Relaxed structures: TiO2

In TiO2, one Ti atom in 16 was replaced by P, Ba or Lu. All runs used one cell of 48 atoms, in which the atoms and the lattice relaxed.

P substituting for Ti in TiO2 (Pbcn), 1 in 16, relaxed in r2SCAN:
{"group": "C2", "cell": {"a": 13.252, "b": 10.942, "c": 9.031, "beta": 132.69}, "sites": [["O", "4c", 0.0738, 0.1973, 0.9564], ["O", "4c", 0.0752, 0.4232, 0.9681], ["O", "4c", 0.0836, 0.432, 0.4676], ["O", "4c", 0.0838, 0.9346, 0.9705], ["O", "4c", 0.084, 0.1831, 0.4466], ["O", "4c", 0.0848, 0.6831, 0.4498], ["O", "4c", 0.0867, 0.6827, 0.9502], ["O", "4c", 0.089, 0.9333, 0.4728], ["O", "4c", 0.1472, 0.3128, 0.2507], ["O", "4c", 0.1637, 0.0674, 0.8053], ["O", "4c", 0.1648, 0.3151, 0.7811], ["O", "4c", 0.1653, 0.8178, 0.7796], ["O", "4c", 0.166, 0.5655, 0.802], ["O", "4c", 0.1661, 0.8152, 0.283], ["O", "4c", 0.1671, 0.5675, 0.3014], ["O", "4c", 0.1695, 0.0664, 0.3037], ["P", "2a", 0, 0.2984, 0], ["Ti", "2a", 0, 0.7847, 0], ["Ti", "2b", 0, 0.2882, 0.5], ["Ti", "2b", 0, 0.7878, 0.5], ["Ti", "4c", 0.0026, 0.5388, 0.2507], ["Ti", "4c", 0.0055, 0.0377, 0.2512], ["Ti", "4c", 0.2437, 0.2112, 0.0009], ["Ti", "4c", 0.2462, 0.214, 0.4919], ["Ti", "4c", 0.2491, 0.4589, 0.7509], ["Ti", "4c", 0.2492, 0.963, 0.7532]]}

P substituting for Ti in TiO2 (Pbcn), 1 in 16, relaxed in PBEsol:
{"group": "C2", "cell": {"a": 13.224, "b": 10.91, "c": 9.013, "beta": 132.71}, "sites": [["O", "4c", 0.074, 0.1965, 0.9559], ["O", "4c", 0.0752, 0.423, 0.9682], ["O", "4c", 0.0833, 0.4322, 0.4673], ["O", "4c", 0.0837, 0.9346, 0.9706], ["O", "4c", 0.0839, 0.1833, 0.4463], ["O", "4c", 0.0843, 0.6831, 0.449], ["O", "4c", 0.0866, 0.6828, 0.95], ["O", "4c", 0.0887, 0.9336, 0.4723], ["O", "4c", 0.1481, 0.3125, 0.2518], ["O", "4c", 0.1639, 0.0672, 0.8054], ["O", "4c", 0.1651, 0.3149, 0.7811], ["O", "4c", 0.1653, 0.8176, 0.7796], ["O", "4c", 0.1659, 0.5652, 0.8022], ["O", "4c", 0.1661, 0.8152, 0.2828], ["O", "4c", 0.1673, 0.5675, 0.3017], ["O", "4c", 0.1698, 0.0665, 0.3039], ["P", "2a", 0, 0.2993, 0], ["Ti", "2a", 0, 0.785, 0], ["Ti", "2b", 0, 0.2885, 0.5], ["Ti", "2b", 0, 0.7882, 0.5], ["Ti", "4c", 0.0024, 0.5394, 0.2503], ["Ti", "4c", 0.0053, 0.0386, 0.2503], ["Ti", "4c", 0.2435, 0.2107, 0.0009], ["Ti", "4c", 0.2465, 0.2138, 0.4923], ["Ti", "4c", 0.2484, 0.9628, 0.752], ["Ti", "4c", 0.2489, 0.4584, 0.7506]]}

P substituting for Ti in TiO2 (Pbcn), 1 in 16, relaxed in r2SCAN+D3(BJ)-ATM:
{"group": "C2", "cell": {"a": 13.229, "b": 10.917, "c": 9.015, "beta": 132.68}, "sites": [["O", "4c", 0.0738, 0.1969, 0.9563], ["O", "4c", 0.0752, 0.4229, 0.968], ["O", "4c", 0.0837, 0.4317, 0.4675], ["O", "4c", 0.0839, 0.9344, 0.9705], ["O", "4c", 0.0842, 0.1829, 0.4469], ["O", "4c", 0.0847, 0.6829, 0.4498], ["O", "4c", 0.0869, 0.6824, 0.9506], ["O", "4c", 0.0891, 0.9332, 0.4726], ["O", "4c", 0.1473, 0.3128, 0.2508], ["O", "4c", 0.1637, 0.0676, 0.8052], ["O", "4c", 0.1648, 0.3153, 0.7812], ["O", "4c", 0.1652, 0.818, 0.7797], ["O", "4c", 0.1659, 0.5657, 0.8018], ["O", "4c", 0.1659, 0.8155, 0.2829], ["O", "4c", 0.167, 0.5678, 0.3013], ["O", "4c", 0.1695, 0.0667, 0.3035], ["P", "2a", 0, 0.2985, 0], ["Ti", "2a", 0, 0.7847, 0], ["Ti", "2b", 0, 0.2881, 0.5], ["Ti", "2b", 0, 0.788, 0.5], ["Ti", "4c", 0.0025, 0.5389, 0.2505], ["Ti", "4c", 0.0054, 0.0379, 0.2509], ["Ti", "4c", 0.2437, 0.2111, 0.0009], ["Ti", "4c", 0.2463, 0.214, 0.492], ["Ti", "4c", 0.249, 0.4588, 0.7507], ["Ti", "4c", 0.2491, 0.9631, 0.753]]}

Ba substituting for Ti in TiO2 (Pbcn), 1 in 16, relaxed in r2SCAN:
48
Lattice="-4.6499 -5.5981 -4.9782 4.6382 5.5736 -4.939 4.6564 -5.6132 -4.9669" pbc="T T T"
O 3.486 -5.011 -13.06
O 6.133 -3.302 -12.137
Ti 2.201 -1.743 -11.251
Ti 2.341 -7.475 -11.202
Ti 7.152 -1.878 -11.244
Ba 4.225 -4.049 -10.819
O 3.638 -0.78 -10.36
O 8.314 -0.726 -10.382
O 3.569 -6.461 -10.246
O 0.985 -2.165 -9.764
O 1.259 -7.81 -9.587
O 0.978 -5.132 -9.624
O 5.928 -2.221 -9.578
O 2.201 -2.883 -9.474
Ti -0.023 -6.701 -8.828
Ti 4.771 -1.025 -8.648
Ti -0.121 -0.833 -8.555
Ti 1.976 -4.508 -8.19
O 3.701 -4.927 -7.926
O -1.229 -7.755 -7.818
O -1.001 -4.956 -7.838
O -1.265 -2.132 -7.841
O 3.661 0.663 -7.844
O 3.622 -2.031 -7.694
O 1.261 -6.121 -7.242
O 1.147 -0.787 -7.185
O 5.801 -0.668 -7.051
O 5.975 -3.5 -7.036
O 6.043 2.082 -7.007
O 1.196 -3.48 -6.928
Ti 2.381 -1.829 -6.331
Ti 4.655 0.969 -6.251
Ti 4.744 -4.6 -6.167
Ti -0.166 -4.713 -6.146
O -1.263 -3.507 -5.391
O 3.408 -3.51 -5.42
O 3.587 -0.709 -5.37
O 3.412 2.081 -5.393
O 1.057 -4.963 -4.601
O -3.549 -4.919 -4.601
O 1.338 -2.169 -4.585
O 1.273 0.53 -4.336
Ti 2.276 -3.793 -3.854
Ti 0.116 -1.015 -3.848
Ti -2.304 -3.78 -3.7
Ti 2.389 1.779 -3.726
O -1.087 -2.12 -2.889
O 1.07 -0.608 -2.067

Ba substituting for Ti in TiO2 (Pbcn), 1 in 16, relaxed in PBEsol:
48
Lattice="-4.6373 -5.5704 -4.9602 4.6265 5.5451 -4.9211 4.65 -5.5899 -4.9499" pbc="T T T"
O 3.491 -4.981 -13.007
O 6.111 -3.297 -12.088
Ti 2.342 -7.442 -11.167
Ti 7.132 -1.875 -11.207
Ti 2.197 -1.742 -11.21
Ba 4.214 -4.028 -10.776
O 3.637 -0.79 -10.321
O 8.3 -0.729 -10.347
O 3.569 -6.428 -10.214
O 0.966 -2.17 -9.737
O 0.983 -5.102 -9.59
O 1.267 -7.775 -9.55
O 5.92 -2.22 -9.545
O 2.186 -2.857 -9.427
Ti -0.013 -6.669 -8.79
Ti 4.762 -1.023 -8.623
Ti -0.114 -0.826 -8.527
Ti 1.978 -4.481 -8.158
O 3.701 -4.91 -7.901
O -1.223 -7.719 -7.788
O -0.997 -4.935 -7.815
O -1.263 -2.125 -7.818
O 3.654 0.654 -7.821
O 3.62 -2.035 -7.667
O 1.259 -6.094 -7.215
O 1.151 -0.791 -7.164
O 5.966 -3.487 -7.013
O 5.787 -0.664 -7.023
O 6.038 2.069 -6.977
O 1.191 -3.461 -6.892
Ti 2.382 -1.826 -6.301
Ti 4.646 0.956 -6.23
Ti -0.161 -4.694 -6.129
Ti 4.74 -4.586 -6.144
O -1.261 -3.489 -5.375
O 3.404 -3.496 -5.4
O 3.586 -0.705 -5.351
O 3.398 2.065 -5.379
O -3.535 -4.899 -4.585
O 1.058 -4.943 -4.584
O 1.344 -2.156 -4.567
O 1.26 0.529 -4.324
Ti 2.276 -3.773 -3.838
Ti 0.118 -1.006 -3.836
Ti -2.294 -3.755 -3.686
Ti 2.384 1.779 -3.719
O -1.092 -2.114 -2.882
O 1.061 -0.603 -2.059

Ba substituting for Ti in TiO2 (Pbcn), 1 in 16, relaxed in r2SCAN+D3(BJ)-ATM:
48
Lattice="-4.6414 -5.5773 -4.9673 4.6287 5.5565 -4.9315 4.6496 -5.5947 -4.9552" pbc="T T T"
O 3.481 -4.989 -13.03
O 6.113 -3.288 -12.113
Ti 2.338 -7.448 -11.181
Ti 7.136 -1.872 -11.216
Ti 2.194 -1.736 -11.23
Ba 4.214 -4.031 -10.792
O 8.297 -0.717 -10.363
O 3.633 -0.778 -10.34
O 3.563 -6.436 -10.225
O 0.971 -2.164 -9.747
O 1.258 -7.785 -9.566
O 0.986 -5.109 -9.606
O 5.919 -2.214 -9.559
O 2.195 -2.86 -9.453
Ti -0.021 -6.675 -8.805
Ti 4.759 -1.021 -8.631
Ti -0.117 -0.826 -8.54
Ti 1.977 -4.485 -8.173
O 3.699 -4.911 -7.91
O -1.228 -7.729 -7.802
O -0.998 -4.942 -7.825
O -1.26 -2.126 -7.828
O 3.654 0.657 -7.831
O 3.616 -2.032 -7.678
O 1.258 -6.096 -7.224
O 1.148 -0.773 -7.17
O 5.966 -3.486 -7.023
O 5.791 -0.662 -7.038
O 6.033 2.078 -6.993
O 1.192 -3.459 -6.913
Ti 2.375 -1.818 -6.315
Ti 4.736 -4.586 -6.152
Ti 4.647 0.963 -6.239
Ti -0.16 -4.695 -6.134
O -1.259 -3.492 -5.38
O 3.404 -3.494 -5.407
O 3.584 -0.7 -5.359
O 3.402 2.075 -5.386
O -3.538 -4.907 -4.593
O 1.058 -4.949 -4.592
O 1.336 -2.162 -4.577
O 1.27 0.526 -4.333
Ti 2.276 -3.779 -3.844
Ti 0.113 -1.011 -3.84
Ti -2.299 -3.763 -3.691
Ti 2.384 1.773 -3.72
O -1.088 -2.119 -2.884
O 1.066 -0.604 -2.064

Lu substituting for Ti in TiO2 (Pbcn), 1 in 16, spin-polarized, relaxed in r2SCAN:
{"group": "C2", "cell": {"a": 13.417, "b": 11.085, "c": 9.173, "beta": 132.66}, "sites": [["Lu", "2a", 0, 0.4691, 0], ["O", "4c", 0.0796, 0.815, 0.6915], ["O", "4c", 0.0811, 0.0663, 0.2152], ["O", "4c", 0.0835, 0.0651, 0.7205], ["O", "4c", 0.0842, 0.5637, 0.7196], ["O", "4c", 0.0852, 0.8171, 0.2003], ["O", "4c", 0.0854, 0.3142, 0.6986], ["O", "4c", 0.0894, 0.311, 0.2066], ["O", "4c", 0.0972, 0.577, 0.2509], ["O", "4c", 0.1598, 0.6813, 0.0269], ["O", "4c", 0.1633, 0.1854, 0.5275], ["O", "4c", 0.1653, 0.9329, 0.0536], ["O", "4c", 0.1657, 0.9362, 0.5517], ["O", "4c", 0.1658, 0.1851, 0.0282], ["O", "4c", 0.1665, 0.4335, 0.5549], ["O", "4c", 0.1668, 0.6862, 0.5386], ["O", "4c", 0.1815, 0.4298, 0.0576], ["Ti", "2a", 0, 0.9617, 0], ["Ti", "2b", 0, 0.4622, 0.5], ["Ti", "2b", 0, 0.9636, 0.5], ["Ti", "4c", 0.0011, 0.2127, 0.2508], ["Ti", "4c", 0.0069, 0.7122, 0.259], ["Ti", "4c", 0.2462, 0.0371, 0.4917], ["Ti", "4c", 0.2478, 0.0379, 0.0011], ["Ti", "4c", 0.249, 0.7875, 0.7538], ["Ti", "4c", 0.25, 0.2845, 0.7509]]}

Lu substituting for Ti in TiO2 (Pbcn), 1 in 16, spin-polarized, relaxed in PBEsol (doubtful):
{"group": "C2", "cell": {"a": 13.38, "b": 11.049, "c": 9.15, "beta": 132.65}, "sites": [["Lu", "2a", 0, 0.4685, 0], ["O", "4c", 0.0794, 0.815, 0.6911], ["O", "4c", 0.0808, 0.0663, 0.2153], ["O", "4c", 0.0834, 0.065, 0.7206], ["O", "4c", 0.0842, 0.5638, 0.7197], ["O", "4c", 0.085, 0.8173, 0.1998], ["O", "4c", 0.0852, 0.3143, 0.698], ["O", "4c", 0.0896, 0.3107, 0.2066], ["O", "4c", 0.0969, 0.5768, 0.2504], ["O", "4c", 0.16, 0.6815, 0.0268], ["O", "4c", 0.1636, 0.1854, 0.5275], ["O", "4c", 0.1657, 0.933, 0.0542], ["O", "4c", 0.1658, 0.1852, 0.0279], ["O", "4c", 0.1658, 0.936, 0.5521], ["O", "4c", 0.1667, 0.4336, 0.5551], ["O", "4c", 0.1669, 0.686, 0.5382], ["O", "4c", 0.1817, 0.4296, 0.058], ["Ti", "2a", 0, 0.9613, 0], ["Ti", "2b", 0, 0.462, 0.5], ["Ti", "2b", 0, 0.9632, 0.5], ["Ti", "4c", 0.001, 0.2123, 0.2508], ["Ti", "4c", 0.0067, 0.7121, 0.259], ["Ti", "4c", 0.2462, 0.0375, 0.4918], ["Ti", "4c", 0.2482, 0.0386, 0.0012], ["Ti", "4c", 0.2486, 0.7878, 0.7537], ["Ti", "4c", 0.2499, 0.7848, 0.2489]]}

Lu substituting for Ti in TiO2 (Pbcn), 1 in 16, spin-polarized, relaxed in r2SCAN+D3(BJ)-ATM:
{"group": "C2", "cell": {"a": 13.393, "b": 11.056, "c": 9.158, "beta": 132.66}, "sites": [["Lu", "2a", 0, 0.4694, 0], ["O", "4c", 0.0795, 0.8153, 0.6913], ["O", "4c", 0.081, 0.0665, 0.215], ["O", "4c", 0.0837, 0.0654, 0.7206], ["O", "4c", 0.0841, 0.564, 0.7196], ["O", "4c", 0.0853, 0.8174, 0.2006], ["O", "4c", 0.0855, 0.3144, 0.6988], ["O", "4c", 0.0895, 0.3114, 0.2068], ["O", "4c", 0.0976, 0.5772, 0.2509], ["O", "4c", 0.1596, 0.681, 0.0267], ["O", "4c", 0.1631, 0.1852, 0.5273], ["O", "4c", 0.1653, 0.9326, 0.0534], ["O", "4c", 0.1656, 0.9359, 0.5515], ["O", "4c", 0.1659, 0.1849, 0.0283], ["O", "4c", 0.1665, 0.4333, 0.5548], ["O", "4c", 0.1667, 0.6858, 0.5386], ["O", "4c", 0.1813, 0.4295, 0.0573], ["Ti", "2a", 0, 0.9615, 0], ["Ti", "2b", 0, 0.4621, 0.5], ["Ti", "2b", 0, 0.9637, 0.5], ["Ti", "4c", 0.0009, 0.2127, 0.2505], ["Ti", "4c", 0.0068, 0.712, 0.259], ["Ti", "4c", 0.246, 0.0372, 0.4913], ["Ti", "4c", 0.2479, 0.038, 0.0012], ["Ti", "4c", 0.2491, 0.7876, 0.7536], ["Ti", "4c", 0.25, 0.2844, 0.7507]]}
